Relaxed structures: FeTeSe

In FeTeSe, every Fe atom was replaced by Ru or Os. Each began in the structure of FeTeSe, and the atoms and the lattice relaxed within its symmetry.

FeTeSe (P2/m), relaxed in SCAN+rVV10 (VASP):
{"group": "P2/m", "cell": {"a": 5.013, "b": 3.724, "c": 5.984, "beta": 92.51}, "sites": [["Fe", "1a", 0, 0, 0], ["Fe", "1h", 0.5, 0.5, 0.5], ["Se", "2n", 0.2772, 0.5, 0.1361], ["Te", "2m", 0.226, 0, 0.6402]]}

RuTeSe (P2/m), relaxed in PBEsol (GPAW):
{"group": "P2/m", "cell": {"a": 5.087, "b": 3.886, "c": 6.177, "beta": 93.01}, "sites": [["Ru", "1a", 0, 0, 0], ["Ru", "1h", 0.5, 0.5, 0.5], ["Se", "2n", 0.2793, 0.5, 0.1309], ["Te", "2m", 0.2234, 0, 0.6382]]}

RuTeSe (P2/m), relaxed in SCAN+rVV10 (VASP):
{"group": "P2/m", "cell": {"a": 5.096, "b": 3.903, "c": 6.188, "beta": 92.62}, "sites": [["Ru", "1a", 0, 0, 0], ["Ru", "1h", 0.5, 0.5, 0.5], ["Se", "2n", 0.2808, 0.5, 0.1305], ["Te", "2m", 0.2226, 0, 0.6371]]}

OsTeSe (P2/m), relaxed in PBEsol (GPAW):
{"group": "P2/m", "cell": {"a": 5.083, "b": 3.933, "c": 6.185, "beta": 93.34}, "sites": [["Os", "1a", 0, 0, 0], ["Os", "1h", 0.5, 0.5, 0.5], ["Se", "2n", 0.2734, 0.5, 0.1327], ["Te", "2m", 0.2265, 0, 0.6383]]}

OsTeSe (P2/m), relaxed in SCAN+rVV10 (VASP):
{"group": "P2/m", "cell": {"a": 5.083, "b": 3.932, "c": 6.179, "beta": 93.07}, "sites": [["Os", "1a", 0, 0, 0], ["Os", "1h", 0.5, 0.5, 0.5], ["Se", "2n", 0.2732, 0.5, 0.1333], ["Te", "2m", 0.2263, 0, 0.638]]}

RuTeSe (P2/m), held on the lattice of FeTeSe, relaxed in r2SCAN (VASP):
{"group": "P2/m", "cell": {"a": 5.061, "b": 3.742, "c": 6.018, "beta": 92.9}, "sites": [["Ru", "1a", 0, 0, 0], ["Ru", "1h", 0.5, 0.5, 0.5], ["Se", "2n", 0.2872, 0.5, 0.1279], ["Te", "2m", 0.2181, 0, 0.6371]]}

RuTeSe (P2/m), held on the lattice of FeTeSe, relaxed in PBEsol (GPAW):
{"group": "P2/m", "cell": {"a": 4.999, "b": 3.701, "c": 5.951, "beta": 93.07}, "sites": [["Ru", "1a", 0, 0, 0], ["Ru", "1h", 0.5, 0.5, 0.5], ["Se", "2n", 0.2874, 0.5, 0.1274], ["Te", "2m", 0.2193, 0, 0.6384]]}

RuTeSe (P2/m), held on the lattice of FeTeSe, relaxed in SCAN+rVV10 (VASP):
{"group": "P2/m", "cell": {"a": 5.014, "b": 3.724, "c": 5.983, "beta": 92.48}, "sites": [["Ru", "1a", 0, 0, 0], ["Ru", "1h", 0.5, 0.5, 0.5], ["Se", "2n", 0.2879, 0.5, 0.1277], ["Te", "2m", 0.2188, 0, 0.6374]]}
